Computed properties of HfV3O8 (Immm)

This crystal was built from HfTi3O8 (Immm; itself made from TiO2 by substitution) by replacing Ti by V.

How was it computed?
PBE: plane-wave DFT (our DFT code), gave the structure
MACE-MPA-0: machine-learned potential, relaxed for itself
r2SCAN: meta-GGA DFT (our DFT code), relaxed for itself

Computing times, on virtual CPUs of a shared Intel Xeon (Granite Rapids) server
Method | k-points | One run
PBE (our DFT code) | 7×7×7 | 2.6 min on 2 CPUs
r2SCAN (our DFT code) | 7×7×7 | 2.8 min on 2 CPUs
HSE06 (our DFT code) | 4×4×4 | 2.1 min on 8 CPUs
MACE-MPA-0 | n/a | under 1 s on 1 CPU
One run is the wall time to compute the 12-atom cell from scratch, at fixed geometry with those k-points, plus any analysis of its bands, orbitals and charges, which differs between methods.

The density of states is a broadened average over interpolated bands, and can be 20% or more from the value at the Fermi level itself. PBE often misses the gap of magnetic compounds like this one. The spins were started parallel, and another order may lie lower.

Where are the atoms?
data_HfV3O8
_symmetry_space_group_name_H-M 'Immm'
_symmetry_Int_Tables_number 71
_cell_length_a 5.927
_cell_length_b 6.526
_cell_length_c 6.615
_cell_angle_alpha 90
_cell_angle_beta 90
_cell_angle_gamma 90
loop_
_atom_site_label
_atom_site_fract_x
_atom_site_fract_y
_atom_site_fract_z
O1 0.2327 0.2957 0
O2 0.5 0 0.1979
O3 0 0 0.1863
V1 0 0.5 0
V2 0.2553 0 0
Hf1 0 0 0.5

What is known of its stability?
At 0 K, PBE finds it unstable, with imaginary vibration at the zone centre (down to 96i cm⁻¹).

What does the calculation predict?
Property | PBE | MACE-MPA-0 | r2SCAN
Formation energy (eV/atom) | −2.558 | n/a | n/a
Spin moment per atom (μB) | 0.25 | n/a | 0.25
Volume per atom (Å³) | 10.66 | 10.96 | 10.44
Bulk modulus (GPa) | n/a | 217 | n/a
Density of states within 0.4 eV of E_F (states/eV per atom) | 0.48 | n/a | 0.34
Highest phonon at Γ (cm⁻¹) | 725 | 747 | n/a

It has no band gap in PBE, and the states at the Fermi level are mainly V d. Local-orbital PBE in the program CP2K has no result, as it didn't converge within the allowed steps.